Relaxed structures: TiNbCo6

In TiNbCo6, a fraction x of the Nb atoms was replaced by Ta. Every composition used one cell of 16 atoms with 2 of these sites, and the atoms and the lattice relaxed.

TiNbCo6 (P4/mmm), relaxed in PBEsol (VASP):
{"group": "P4/mmm", "cell": {"a": 3.555, "c": 7.097}, "sites": [["Co", "1c", 0.5, 0.5, 0], ["Co", "1d", 0.5, 0.5, 0.5], ["Co", "4i", 0, 0.5, 0.2541], ["Nb", "1a", 0, 0, 0], ["Ti", "1b", 0, 0, 0.5]]}

TiTaCo6 (P4/mmm), relaxed in PBEsol (VASP):
{"group": "P4/mmm", "cell": {"a": 3.558, "c": 7.101}, "sites": [["Co", "1c", 0.5, 0.5, 0], ["Co", "1d", 0.5, 0.5, 0.5], ["Co", "4i", 0, 0.5, 0.2544], ["Ta", "1a", 0, 0, 0], ["Ti", "1b", 0, 0, 0.5]]}
